Relaxed structures: CuAlS2

In CuAlS2, one Cu atom in 10 was replaced by Li, Ge or As. All runs used one cell of 40 atoms, in which the atoms and the lattice relaxed.

Li substituting for Cu in CuAlS2 (I-42d), 1 in 10, relaxed in HSE06:
{"group": "I-4", "cell": {"a": 11.976, "c": 10.462}, "sites": [["Al", "2a", 0, 0, 0], ["Al", "2c", 0, 0.5, 0.25], ["Al", "8g", 0.0999, 0.1986, 0.7502], ["Al", "8g", 0.1, 0.7014, 0.4995], ["Cu", "2b", 0, 0, 0.5], ["Cu", "8g", 0.0995, 0.6997, 0], ["Cu", "8g", 0.101, 0.2007, 0.2495], ["Li", "2d", 0, 0.5, 0.75], ["S", "8g", 0.0455, 0.8524, 0.8753], ["S", "8g", 0.048, 0.3418, 0.6234], ["S", "8g", 0.053, 0.3552, 0.1246], ["S", "8g", 0.0534, 0.8479, 0.3741], ["S", "8g", 0.245, 0.2519, 0.8752]]}

Li substituting for Cu in CuAlS2 (I-42d), 1 in 10, relaxed in PBEsol:
{"group": "I-4", "cell": {"a": 11.788, "c": 10.453}, "sites": [["Al", "2a", 0, 0, 0], ["Al", "2c", 0, 0.5, 0.25], ["Al", "8g", 0.0997, 0.1982, 0.7502], ["Al", "8g", 0.1003, 0.7018, 0.4991], ["Cu", "2b", 0, 0, 0.5], ["Cu", "8g", 0.0992, 0.7002, 0.0006], ["Cu", "8g", 0.1013, 0.2008, 0.2496], ["Li", "2d", 0, 0.5, 0.75], ["S", "8g", 0.0491, 0.85, 0.3739], ["S", "8g", 0.0497, 0.8505, 0.8754], ["S", "8g", 0.0505, 0.3441, 0.6219], ["S", "8g", 0.0511, 0.3511, 0.1248], ["S", "8g", 0.2487, 0.2497, 0.875]]}

Li substituting for Cu in CuAlS2 (I-42d), 1 in 10, relaxed in r2SCAN:
{"group": "I-4", "cell": {"a": 11.879, "c": 10.468}, "sites": [["Al", "2a", 0, 0, 0], ["Al", "2c", 0, 0.5, 0.25], ["Al", "8g", 0.0998, 0.1984, 0.7502], ["Al", "8g", 0.1001, 0.7016, 0.4992], ["Cu", "2b", 0, 0, 0.5], ["Cu", "8g", 0.0994, 0.7002, 0.0006], ["Cu", "8g", 0.1012, 0.2007, 0.2495], ["Li", "2d", 0, 0.5, 0.75], ["S", "8g", 0.0475, 0.8515, 0.8754], ["S", "8g", 0.0494, 0.3427, 0.6223], ["S", "8g", 0.0514, 0.8489, 0.3739], ["S", "8g", 0.0521, 0.3533, 0.1248], ["S", "8g", 0.2467, 0.251, 0.875]]}

Li substituting for Cu in CuAlS2 (I-42d), 1 in 10, relaxed in r2SCAN+D3(BJ)-ATM:
{"group": "I-4", "cell": {"a": 11.83, "c": 10.434}, "sites": [["Al", "2a", 0, 0, 0], ["Al", "2c", 0, 0.5, 0.25], ["Al", "8g", 0.0998, 0.1985, 0.7502], ["Al", "8g", 0.1001, 0.7015, 0.4993], ["Cu", "2b", 0, 0, 0.5], ["Cu", "8g", 0.0993, 0.7001, 0.0004], ["Cu", "8g", 0.1011, 0.2007, 0.2496], ["Li", "2d", 0, 0.5, 0.75], ["S", "8g", 0.0477, 0.8514, 0.8753], ["S", "8g", 0.0494, 0.3432, 0.6226], ["S", "8g", 0.0512, 0.849, 0.374], ["S", "8g", 0.052, 0.353, 0.1248], ["S", "8g", 0.2469, 0.2508, 0.8751]]}

Ge substituting for Cu in CuAlS2 (I-42d), 1 in 10, spin-polarized, relaxed in HSE06:
{"group": "I-4", "cell": {"a": 12.176, "c": 10.323}, "sites": [["Al", "2a", 0, 0, 0], ["Al", "2c", 0, 0.5, 0.25], ["Al", "8g", 0.0991, 0.7038, 0.4999], ["Al", "8g", 0.1017, 0.1883, 0.7541], ["Cu", "2b", 0, 0, 0.5], ["Cu", "8g", 0.0979, 0.6999, 0.9997], ["Cu", "8g", 0.1051, 0.2052, 0.247], ["Ge", "2d", 0, 0.5, 0.75], ["S", "8g", 0.0463, 0.8458, 0.3718], ["S", "8g", 0.0464, 0.8539, 0.8764], ["S", "8g", 0.054, 0.3581, 0.1216], ["S", "8g", 0.0552, 0.3225, 0.6183], ["S", "8g", 0.2434, 0.2512, 0.8761]]}

Ge substituting for Cu in CuAlS2 (I-42d), 1 in 10, spin-polarized, relaxed in PBEsol:
{"group": "I-4", "cell": {"a": 11.951, "c": 10.343}, "sites": [["Al", "2a", 0, 0, 0], ["Al", "2c", 0, 0.5, 0.25], ["Al", "8g", 0.1004, 0.1897, 0.7536], ["Al", "8g", 0.1013, 0.7043, 0.4979], ["Cu", "2b", 0, 0, 0.5], ["Cu", "8g", 0.0976, 0.7016, 0.0017], ["Cu", "8g", 0.1041, 0.2044, 0.2476], ["Ge", "2d", 0, 0.5, 0.75], ["S", "8g", 0.0435, 0.8492, 0.3722], ["S", "8g", 0.0513, 0.8516, 0.8762], ["S", "8g", 0.0517, 0.3532, 0.1227], ["S", "8g", 0.0571, 0.3271, 0.6141], ["S", "8g", 0.2473, 0.2491, 0.8747]]}

Ge substituting for Cu in CuAlS2 (I-42d), 1 in 10, spin-polarized, relaxed in r2SCAN:
{"group": "I-4", "cell": {"a": 12.069, "c": 10.334}, "sites": [["Al", "2a", 0, 0, 0], ["Al", "2c", 0, 0.5, 0.25], ["Al", "8g", 0.0993, 0.7042, 0.4995], ["Al", "8g", 0.1012, 0.1883, 0.7538], ["Cu", "2b", 0, 0, 0.5], ["Cu", "8g", 0.0983, 0.7005, 0.0008], ["Cu", "8g", 0.1051, 0.2051, 0.2467], ["Ge", "2d", 0, 0.5, 0.75], ["S", "8g", 0.0443, 0.8472, 0.3717], ["S", "8g", 0.0486, 0.8527, 0.8766], ["S", "8g", 0.053, 0.3561, 0.1217], ["S", "8g", 0.0569, 0.3234, 0.6166], ["S", "8g", 0.245, 0.2505, 0.8753]]}

Ge substituting for Cu in CuAlS2 (I-42d), 1 in 10, spin-polarized, relaxed in r2SCAN+D3(BJ)-ATM:
{"group": "I-4", "cell": {"a": 12.026, "c": 10.299}, "sites": [["Al", "2a", 0, 0, 0], ["Al", "2c", 0, 0.5, 0.25], ["Al", "8g", 0.0994, 0.7043, 0.4992], ["Al", "8g", 0.1011, 0.1881, 0.754], ["Cu", "2b", 0, 0, 0.5], ["Cu", "8g", 0.0983, 0.7007, 0.0012], ["Cu", "8g", 0.1052, 0.2052, 0.2465], ["Ge", "2d", 0, 0.5, 0.75], ["S", "8g", 0.0439, 0.8474, 0.3716], ["S", "8g", 0.049, 0.8526, 0.8767], ["S", "8g", 0.0529, 0.356, 0.1217], ["S", "8g", 0.0573, 0.3229, 0.6157], ["S", "8g", 0.2451, 0.2505, 0.8752]]}

As substituting for Cu in CuAlS2 (I-42d), 1 in 10, relaxed in HSE06:
40
Lattice="-2.6421 -8.0863 5.2371 2.7057 8.0967 5.2852 -8.0868 2.7031 -5.3072" pbc="T T T"
Al -5.543 2.556 -2.532
As -7.476 0.54 -2.339
S -4.017 1.387 -1.309
S -6.729 4.065 -1.337
S -6.501 -1.619 -1.124
Al -8.051 -2.804 0.016
Al -2.7 2.713 -0.041
Al -8.025 2.777 -0.026
Cu -5.381 5.435 -0.006
Cu -5.295 0.034 0.092
S -3.891 9.67 0.949
S -9.318 -1.337 1.211
S -3.935 -1.396 1.321
S -6.792 1.374 1.283
S -1.402 1.372 1.264
S -3.976 4.053 1.274
S -6.833 -4.139 1.373
Al -2.702 0.037 2.534
Cu -5.396 -2.761 2.566
Al -8.062 -0.002 2.556
Cu -5.371 2.705 2.595
Cu 0.026 2.693 2.598
Al -2.656 5.317 2.606
S -4.004 -4.091 3.909
S -6.712 -1.294 3.85
S -3.997 1.297 3.882
S -1.332 4.04 3.911
S -6.702 4.162 3.86
S 1.28 6.627 3.911
S -1.387 -1.142 3.996
Al -5.34 -0.041 5.11
Cu -2.677 -2.705 5.238
Cu -2.699 2.706 5.293
Al -0.018 5.321 5.251
S -4.109 -1.329 6.527
S 1.238 4.015 6.536
S -1.279 1.343 6.595
Cu -2.678 -0.02 7.855
Al 0.012 2.72 7.852
Cu -0.099 0.081 10.317

As substituting for Cu in CuAlS2 (I-42d), 1 in 10, relaxed in PBEsol:
40
Lattice="-2.5941 -7.9335 5.2423 2.6692 7.9393 5.2902 -7.9611 2.6521 -5.3231" pbc="T T T"
Al -5.49 2.467 -2.53
As -7.337 0.507 -2.389
S -3.941 1.304 -1.303
S -6.614 4.049 -1.347
S -6.382 -1.535 -1.093
Al -7.931 -2.771 0.023
Al -7.885 2.722 -0.042
Al -2.653 2.657 -0.034
Cu -5.294 5.339 -0.013
Cu -5.168 0.028 0.116
S -3.862 9.52 0.869
S -9.226 -1.312 1.206
S -3.914 -1.388 1.342
S -6.618 1.346 1.273
S -1.315 1.347 1.271
S -3.966 3.986 1.268
S -6.682 -4.085 1.381
Al -7.925 -0.006 2.547
Al -2.639 0.025 2.542
Cu -5.308 -2.731 2.566
Cu -5.266 2.643 2.587
Cu 0.026 2.639 2.607
Al -2.617 5.222 2.605
S -6.599 -1.334 3.837
S -6.585 4.039 3.83
S -3.937 -3.962 3.916
S -3.912 1.327 3.876
S -1.323 3.912 3.916
S 1.248 6.553 3.898
S -1.377 -1.188 4.032
Al -5.248 -0.041 5.091
Al -0.018 5.217 5.246
Cu -2.647 -2.651 5.256
Cu -2.657 2.648 5.289
S -3.992 -1.294 6.532
S -1.301 1.323 6.586
S 1.285 3.969 6.552
Cu -2.63 -0.014 7.848
Al 0.017 2.677 7.847
Cu -0.097 0.09 10.306

As substituting for Cu in CuAlS2 (I-42d), 1 in 10, relaxed in r2SCAN:
40
Lattice="-2.616 -8.0049 5.2467 2.6817 8.0184 5.3011 -8.0178 2.6766 -5.3214" pbc="T T T"
Al -5.523 2.497 -2.533
As -7.391 0.529 -2.383
S -3.976 1.348 -1.3
S -6.673 4.047 -1.339
S -6.431 -1.578 -1.107
Al -7.984 -2.78 0.022
Al -2.673 2.686 -0.033
Cu -5.329 5.377 -0.016
Cu -5.223 0.031 0.117
S -3.876 9.592 0.899
S -9.267 -1.322 1.215
S -3.914 -1.391 1.339
S -6.705 1.364 1.283
S -1.355 1.356 1.269
S -3.966 4.02 1.277
S -6.758 -4.109 1.381
Al -2.662 0.032 2.548
Cu -5.351 -2.746 2.569
Al -7.991 -0.001 2.558
Cu -5.318 2.678 2.597
Cu 0.023 2.663 2.61
Al -2.638 5.271 2.616
S -6.651 -1.31 3.849
S -3.966 -4.019 3.924
S -3.95 1.314 3.882
S -1.329 3.978 3.922
S -6.638 4.11 3.855
S 1.261 6.59 3.914
S -1.381 -1.158 4.033
Al -5.29 -0.037 5.105
Cu -2.659 -2.661 5.259
Al 0.055 0.089 5.31
Cu -2.685 2.685 5.303
Al -0.021 5.272 5.26
S -4.054 -1.304 6.545
S 1.248 3.973 6.538
S -1.301 1.345 6.616
Cu -2.662 -0.012 7.875
Al 0.01 2.708 7.872
Cu -0.093 0.089 10.329

As substituting for Cu in CuAlS2 (I-42d), 1 in 10, relaxed in r2SCAN+D3(BJ)-ATM:
40
Lattice="-2.604 -7.9738 5.2317 2.6721 7.9831 5.2811 -7.9862 2.6675 -5.3069" pbc="T T T"
Al -5.505 2.484 -2.526
As -7.357 0.523 -2.381
S -3.959 1.34 -1.297
S -6.643 4.036 -1.336
S -6.404 -1.571 -1.098
Al -7.952 -2.773 0.023
Al -2.662 2.675 -0.034
Cu -5.306 5.359 -0.014
Cu -5.197 0.031 0.119
S -3.868 9.558 0.884
S -9.233 -1.317 1.207
S -3.9 -1.389 1.337
S -6.675 1.359 1.275
S -1.346 1.351 1.264
S -3.953 4.004 1.271
S -6.73 -4.097 1.38
Al -7.958 -0.003 2.546
Al -2.649 0.029 2.538
Cu -5.329 -2.739 2.561
Cu 0.025 2.65 2.6
Cu -5.292 2.662 2.587
Al -2.627 5.249 2.607
S -6.623 -1.309 3.833
S -6.609 4.09 3.835
S -3.949 -4 3.912
S -3.931 1.309 3.869
S -1.323 3.956 3.908
S 1.253 6.563 3.895
S -1.37 -1.162 4.016
Al -5.27 -0.038 5.086
Cu -2.646 -2.65 5.242
Al -0.02 5.247 5.241
Al 0.058 0.086 5.291
Cu -2.673 2.671 5.284
S -4.036 -1.299 6.522
S 1.253 3.966 6.523
S -1.296 1.338 6.591
Cu -2.65 -0.014 7.844
Al 0.014 2.696 7.844
Cu -0.098 0.089 10.287
